Computed properties of TaNb3Se8 (P2/m)

TaNb3Se8 was modelled from TaNb3S8 (P2/m; itself made from NbS2 by substitution) by replacing S by Se.

Structure relaxed by PBE+D3(BJ) in the program VASP.

Computing times, on virtual CPUs of a shared server
Method | k-points | One run
PBE+D3(BJ) (VASP) | 5×9×3 | 3.5 min on 6 CPUs
One run is the wall time to compute the 12-atom cell from scratch, at fixed geometry with those k-points, plus any analysis of its bands, orbitals and charges, which differs between methods.

The density of states is a broadened average over interpolated bands, and can be 20% or more from the value at the Fermi level itself.

The crystal is monoclinic, P2/m (No. 10), with a = 5.912 Å, b = 3.419 Å, c = 12.810 Å, β = 98.9°. Its sites are Se 2m (0.122, 0, 0.3664), 2m (0.377, 0, 0.1335), 2n (0.121, 1/2, 0.8667), 2n (0.622, 1/2, 0.3664); Nb 1g (1/2, 0, 1/2), 1f (0, 1/2, 1/2), 1e (1/2, 1/2, 0); Ta 1a (0, 0, 0).

Property | PBE+D3(BJ)
Formation energy (eV/atom) | −0.809
Volume per atom (Å³) | 21.32
Density of states within 0.4 eV of E_F (states/eV per atom) | 0.52

It has no band gap in PBE+D3(BJ), and the states at the Fermi level are mainly Nb d and Se p. The tight-binding model GFN1-xTB disagrees on the density of states within 0.4 eV of E_F, giving 0.91 states/eV per atom.